Relaxed structures: TiMo2AlC2

In TiMo2AlC2, one Mo atom in 16 was replaced by Re or Pb. All runs used one cell of 48 atoms, in which the atoms and the lattice relaxed.

TiMo2AlC2 (P63/mmc), relaxed in HSE12s:
{"group": "P6_3/mmc", "cell": {"a": 2.959, "c": 18.674}, "sites": [["Al", "2b", 0, 0, 0.25], ["C", "4f", "1/3", "2/3", 0.5679], ["Mo", "4f", "1/3", "2/3", 0.133], ["Ti", "2a", 0, 0, 0]]}

Re substituting for Mo in TiMo2AlC2 (P63/mmc), 1 in 16, relaxed in r2SCAN:
{"group": "P3m1", "cell": {"a": 5.973, "c": 18.718}, "sites": [["Al", "1b", "1/3", "2/3", 0.2498], ["Al", "1b", "1/3", "2/3", 0.7502], ["Al", "3d", 0.3249, 0.1625, 0.2491], ["Al", "3d", 0.3332, 0.1666, 0.7502], ["C", "1a", 0, 0, 0.5681], ["C", "1a", 0, 0, 0.9322], ["C", "1c", "2/3", "1/3", 0.069], ["C", "1c", "2/3", "1/3", 0.4309], ["C", "3d", 0.0001, 0.5001, 0.9322], ["C", "3d", 0.1664, 0.3328, 0.0692], ["C", "3d", 0.167, 0.3341, 0.4313], ["C", "3d", 0.5001, 0.0001, 0.5681], ["Mo", "1a", 0, 0, 0.3668], ["Mo", "1c", "2/3", "1/3", 0.6335], ["Mo", "1c", "2/3", "1/3", 0.8668], ["Mo", "3d", 0.0006, 0.5003, 0.3656], ["Mo", "3d", 0.0019, 0.501, 0.1341], ["Mo", "3d", 0.1666, 0.3332, 0.8668], ["Mo", "3d", 0.1666, 0.3333, 0.6335], ["Re", "1a", 0, 0, 0.1324], ["Ti", "1b", "1/3", "2/3", 0.0003], ["Ti", "1b", "1/3", "2/3", 0.4997], ["Ti", "3d", 0.3336, 0.1668, 0.4996], ["Ti", "3d", 0.3342, 0.1671, 0.0004]]}

Re substituting for Mo in TiMo2AlC2 (P63/mmc), 1 in 16, relaxed in PBEsol:
{"group": "P3m1", "cell": {"a": 5.943, "c": 18.606}, "sites": [["Al", "1b", "1/3", "2/3", 0.2498], ["Al", "1b", "1/3", "2/3", 0.7501], ["Al", "3d", 0.3266, 0.1633, 0.2493], ["Al", "3d", 0.3332, 0.1666, 0.7502], ["C", "1a", 0, 0, 0.5681], ["C", "1a", 0, 0, 0.9321], ["C", "1c", "2/3", "1/3", 0.0687], ["C", "1c", "2/3", "1/3", 0.4311], ["C", "3d", 0.0002, 0.5001, 0.9321], ["C", "3d", 0.1665, 0.3329, 0.069], ["C", "3d", 0.167, 0.334, 0.4315], ["C", "3d", 0.5001, 0.0001, 0.5681], ["Mo", "1a", 0, 0, 0.3671], ["Mo", "1c", "2/3", "1/3", 0.6332], ["Mo", "1c", "2/3", "1/3", 0.867], ["Mo", "3d", 0.0005, 0.5003, 0.3661], ["Mo", "3d", 0.0011, 0.5005, 0.1336], ["Mo", "3d", 0.1666, 0.3332, 0.8671], ["Mo", "3d", 0.1666, 0.3333, 0.6332], ["Re", "1a", 0, 0, 0.1323], ["Ti", "1b", "1/3", "2/3", 0.0003], ["Ti", "1b", "1/3", "2/3", 0.4998], ["Ti", "3d", 0.3335, 0.1668, 0.4997], ["Ti", "3d", 0.3341, 0.167, 0.0003]]}

Re substituting for Mo in TiMo2AlC2 (P63/mmc), 1 in 16, relaxed in HSE06:
{"group": "P3m1", "cell": {"a": 5.934, "c": 18.642}, "sites": [["Al", "1b", "1/3", "2/3", 0.2499], ["Al", "1b", "1/3", "2/3", 0.7502], ["Al", "3d", 0.3243, 0.1622, 0.249], ["Al", "3d", 0.3333, 0.1666, 0.7502], ["C", "1a", 0, 0, 0.5678], ["C", "1a", 0, 0, 0.9325], ["C", "1c", "2/3", "1/3", 0.069], ["C", "1c", "2/3", "1/3", 0.431], ["C", "3d", 0.1668, 0.3337, 0.0689], ["C", "3d", 0.1671, 0.3341, 0.4315], ["C", "3d", 0.5, 0.0001, 0.9324], ["C", "3d", 0.5001, 0.0001, 0.5679], ["Mo", "1a", 0, 0, 0.3669], ["Mo", "1c", "2/3", "1/3", 0.6333], ["Mo", "1c", "2/3", "1/3", 0.8671], ["Mo", "3d", 0.0008, 0.5004, 0.3658], ["Mo", "3d", 0.0039, 0.5019, 0.1339], ["Mo", "3d", 0.1666, 0.3332, 0.6332], ["Mo", "3d", 0.1666, 0.3332, 0.8671], ["Re", "1a", 0, 0, 0.1322], ["Ti", "1b", "1/3", "2/3", 0], ["Ti", "1b", "1/3", "2/3", 0.4997], ["Ti", "3d", 0.3335, 0.1668, 0.4996], ["Ti", "3d", 0.3343, 0.1671, 0.0006]]}

Pb substituting for Mo in TiMo2AlC2 (P63/mmc), 1 in 16, relaxed in r2SCAN:
{"group": "P3m1", "cell": {"a": 6.012, "c": 18.946}, "sites": [["Al", "1b", "1/3", "2/3", 0.2496], ["Al", "1b", "1/3", "2/3", 0.7489], ["Al", "3d", 0.3339, 0.1669, 0.7489], ["Al", "3d", 0.3624, 0.1812, 0.2607], ["C", "1a", 0, 0, 0.5702], ["C", "1a", 0, 0, 0.9273], ["C", "1c", "2/3", "1/3", 0.0639], ["C", "1c", "2/3", "1/3", 0.4356], ["C", "3d", 0.0002, 0.5001, 0.5701], ["C", "3d", 0.1657, 0.3315, 0.435], ["C", "3d", 0.1728, 0.3456, 0.0613], ["C", "3d", 0.5005, 0.0009, 0.9273], ["Mo", "1a", 0, 0, 0.3689], ["Mo", "1c", "2/3", "1/3", 0.6339], ["Mo", "1c", "2/3", "1/3", 0.8647], ["Mo", "3d", 0.002, 0.501, 0.3719], ["Mo", "3d", 0.0088, 0.5044, 0.1254], ["Mo", "3d", 0.1668, 0.3335, 0.8635], ["Mo", "3d", 0.167, 0.334, 0.6341], ["Pb", "1a", 0, 0, 0.1558], ["Ti", "1b", "1/3", "2/3", 0.5027], ["Ti", "1b", "1/3", "2/3", 0.991], ["Ti", "3d", 0.3332, 0.1666, 0.5024], ["Ti", "3d", 0.3334, 0.1667, 0.9954]]}

Pb substituting for Mo in TiMo2AlC2 (P63/mmc), 1 in 16, relaxed in PBEsol:
{"group": "P3m1", "cell": {"a": 5.98, "c": 18.831}, "sites": [["Al", "1b", "1/3", "2/3", 0.2495], ["Al", "1b", "1/3", "2/3", 0.7489], ["Al", "3d", 0.3337, 0.1669, 0.7488], ["Al", "3d", 0.3604, 0.1802, 0.2607], ["C", "1a", 0, 0, 0.5701], ["C", "1a", 0, 0, 0.9274], ["C", "1c", "2/3", "1/3", 0.0638], ["C", "1c", "2/3", "1/3", 0.4356], ["C", "3d", 0.0002, 0.5001, 0.57], ["C", "3d", 0.1658, 0.3315, 0.4351], ["C", "3d", 0.1726, 0.3453, 0.0613], ["C", "3d", 0.5004, 0.0007, 0.9274], ["Mo", "1a", 0, 0, 0.3696], ["Mo", "1c", "2/3", "1/3", 0.6335], ["Mo", "1c", "2/3", "1/3", 0.865], ["Mo", "3d", 0.0019, 0.5009, 0.3724], ["Mo", "3d", 0.0077, 0.5038, 0.1253], ["Mo", "3d", 0.1668, 0.3336, 0.8638], ["Mo", "3d", 0.1669, 0.3339, 0.6337], ["Pb", "1a", 0, 0, 0.1542], ["Ti", "1b", "1/3", "2/3", 0.5027], ["Ti", "1b", "1/3", "2/3", 0.9912], ["Ti", "3d", 0.3332, 0.1666, 0.5025], ["Ti", "3d", 0.3336, 0.1668, 0.9952]]}

Pb substituting for Mo in TiMo2AlC2 (P63/mmc), 1 in 16, relaxed in HSE06:
{"group": "P3m1", "cell": {"a": 5.969, "c": 18.879}, "sites": [["Al", "1b", "1/3", "2/3", 0.2496], ["Al", "1b", "1/3", "2/3", 0.749], ["Al", "3d", 0.334, 0.167, 0.7489], ["Al", "3d", 0.3597, 0.1799, 0.2611], ["C", "1a", 0, 0, 0.5701], ["C", "1a", 0, 0, 0.9274], ["C", "1c", "2/3", "1/3", 0.0635], ["C", "1c", "2/3", "1/3", 0.436], ["C", "3d", 0.0001, 0.5, 0.5699], ["C", "3d", 0.1657, 0.3315, 0.4354], ["C", "3d", 0.173, 0.346, 0.0609], ["C", "3d", 0.5005, 0.001, 0.9274], ["Mo", "1a", 0, 0, 0.3697], ["Mo", "1c", "2/3", "1/3", 0.6337], ["Mo", "1c", "2/3", "1/3", 0.865], ["Mo", "3d", 0.0021, 0.5011, 0.3722], ["Mo", "3d", 0.0091, 0.5045, 0.1251], ["Mo", "3d", 0.167, 0.3339, 0.8636], ["Mo", "3d", 0.1672, 0.3345, 0.634], ["Pb", "1a", 0, 0, 0.1538], ["Ti", "1b", "1/3", "2/3", 0.5028], ["Ti", "1b", "1/3", "2/3", 0.9906], ["Ti", "3d", 0.3332, 0.1666, 0.5026], ["Ti", "3d", 0.3336, 0.1668, 0.995]]}

Pb substituting for Mo in TiMo2AlC2 (P63/mmc), 1 in 16, relaxed in HSE12s:
{"group": "P3m1", "cell": {"a": 5.951, "c": 18.882}, "sites": [["Al", "1b", "1/3", "2/3", 0.2493], ["Al", "1b", "1/3", "2/3", 0.749], ["Al", "3d", 0.3339, 0.1669, 0.7489], ["Al", "3d", 0.3596, 0.1798, 0.2611], ["C", "1a", 0, 0, 0.5699], ["C", "1a", 0, 0, 0.9276], ["C", "1c", "2/3", "1/3", 0.0633], ["C", "1c", "2/3", "1/3", 0.436], ["C", "3d", 0.0001, 0.5001, 0.5697], ["C", "3d", 0.1658, 0.3315, 0.4355], ["C", "3d", 0.1727, 0.3454, 0.0609], ["C", "3d", 0.5005, 0.001, 0.9277], ["Mo", "1a", 0, 0, 0.3698], ["Mo", "1c", "2/3", "1/3", 0.6335], ["Mo", "1c", "2/3", "1/3", 0.8652], ["Mo", "3d", 0.0021, 0.5011, 0.3723], ["Mo", "3d", 0.0087, 0.5044, 0.1249], ["Mo", "3d", 0.167, 0.3339, 0.8639], ["Mo", "3d", 0.1672, 0.3344, 0.6337], ["Pb", "1a", 0, 0, 0.1538], ["Ti", "1b", "1/3", "2/3", 0.5028], ["Ti", "1b", "1/3", "2/3", 0.9908], ["Ti", "3d", 0.3333, 0.1666, 0.5025], ["Ti", "3d", 0.3336, 0.1668, 0.9951]]}
